Relaxed structures: WSSe

In WSSe, one Se atom in 8 was replaced by P, As or Br. All runs used one cell of 24 atoms, in which the atoms and the lattice relaxed.

P substituting for Se in WSSe (P-3m1), 1 in 8, relaxed in r2SCAN+D3(BJ) (VASP):
{"group": "P3m1", "cell": {"a": 6.478, "c": 12.536}, "sites": [["P", "1a", 0, 0, 0.8662], ["S", "1a", 0, 0, 0.6179], ["S", "1c", "2/3", "1/3", 0.3805], ["S", "3d", 0.1668, 0.3337, 0.3807], ["S", "3d", 0.5012, 0.0023, 0.6218], ["Se", "1c", "2/3", "1/3", 0.1241], ["Se", "3d", 0.001, 0.5005, 0.8764], ["Se", "3d", 0.1661, 0.3323, 0.1237], ["W", "1a", 0, 0, 0.2595], ["W", "1c", "2/3", "1/3", 0.742], ["W", "3d", 0.0003, 0.5002, 0.2592], ["W", "3d", 0.164, 0.328, 0.7414]]}

P substituting for Se in WSSe (P-3m1), 1 in 8, relaxed in rev-vdW-DF2 (VASP):
{"group": "P3m1", "cell": {"a": 6.482, "c": 12.537}, "sites": [["P", "1a", 0, 0, 0.8683], ["S", "1a", 0, 0, 0.6169], ["S", "1c", "2/3", "1/3", 0.3817], ["S", "3d", 0.1668, 0.3337, 0.382], ["S", "3d", 0.5011, 0.0022, 0.6204], ["Se", "1c", "2/3", "1/3", 0.1224], ["Se", "3d", 0.0009, 0.5004, 0.8781], ["Se", "3d", 0.1661, 0.3321, 0.1219], ["W", "1a", 0, 0, 0.2596], ["W", "1c", "2/3", "1/3", 0.7419], ["W", "3d", 0.0004, 0.5002, 0.2592], ["W", "3d", 0.1642, 0.3284, 0.7414]]}

As substituting for Se in WSSe (P-3m1), 1 in 8, relaxed in r2SCAN+D3(BJ) (VASP):
{"group": "P3m1", "cell": {"a": 6.489, "c": 12.563}, "sites": [["As", "1a", 0, 0, 0.8762], ["S", "1a", 0, 0, 0.6187], ["S", "1c", "2/3", "1/3", 0.3812], ["S", "3d", 0.1667, 0.3333, 0.3813], ["S", "3d", 0.5011, 0.0022, 0.6199], ["Se", "1c", "2/3", "1/3", 0.1256], ["Se", "3d", 0.0008, 0.5004, 0.8737], ["Se", "3d", 0.1665, 0.333, 0.1253], ["W", "1a", 0, 0, 0.2604], ["W", "1c", "2/3", "1/3", 0.7395], ["W", "3d", 0.0002, 0.5001, 0.2605], ["W", "3d", 0.1655, 0.331, 0.7388]]}

As substituting for Se in WSSe (P-3m1), 1 in 8, relaxed in rev-vdW-DF2 (VASP):
{"group": "P3m1", "cell": {"a": 6.494, "c": 12.566}, "sites": [["As", "1a", 0, 0, 0.8785], ["S", "1a", 0, 0, 0.6174], ["S", "1c", "2/3", "1/3", 0.3825], ["S", "3d", 0.1667, 0.3333, 0.3826], ["S", "3d", 0.5011, 0.0021, 0.6185], ["Se", "1c", "2/3", "1/3", 0.124], ["Se", "3d", 0.0007, 0.5004, 0.8752], ["Se", "3d", 0.1665, 0.333, 0.1236], ["W", "1a", 0, 0, 0.2606], ["W", "1c", "2/3", "1/3", 0.7392], ["W", "3d", 0.0003, 0.5001, 0.2607], ["W", "3d", 0.1656, 0.3311, 0.7386]]}

Br substituting for Se in WSSe (P-3m1), 1 in 8, relaxed in r2SCAN+D3(BJ) (VASP):
{"group": "P3m1", "cell": {"a": 6.446, "c": 12.848}, "sites": [["Br", "1a", 0, 0, 0.8909], ["S", "1a", 0, 0, 0.6117], ["S", "1c", "2/3", "1/3", 0.3802], ["S", "3d", 0.0067, 0.5033, 0.6209], ["S", "3d", 0.1666, 0.3333, 0.3798], ["Se", "1c", "2/3", "1/3", 0.1277], ["Se", "3d", 0.0006, 0.5003, 0.8697], ["Se", "3d", 0.167, 0.3341, 0.1282], ["W", "1a", 0, 0, 0.2605], ["W", "1c", "2/3", "1/3", 0.7375], ["W", "3d", 0.1584, 0.3168, 0.7378], ["W", "3d", 0.5002, 0.0004, 0.2608]]}

Br substituting for Se in WSSe (P-3m1), 1 in 8, relaxed in rev-vdW-DF2 (VASP):
{"group": "P3m1", "cell": {"a": 6.45, "c": 12.864}, "sites": [["Br", "1a", 0, 0, 0.8914], ["S", "1a", 0, 0, 0.6105], ["S", "1c", "2/3", "1/3", 0.3815], ["S", "3d", 0.0065, 0.5032, 0.6197], ["S", "3d", 0.1666, 0.3332, 0.381], ["Se", "1c", "2/3", "1/3", 0.1262], ["Se", "3d", 0.0005, 0.5003, 0.8713], ["Se", "3d", 0.167, 0.3341, 0.1268], ["W", "1a", 0, 0, 0.2606], ["W", "1c", "2/3", "1/3", 0.7375], ["W", "3d", 0.1588, 0.3175, 0.7377], ["W", "3d", 0.5002, 0.0005, 0.2609]]}
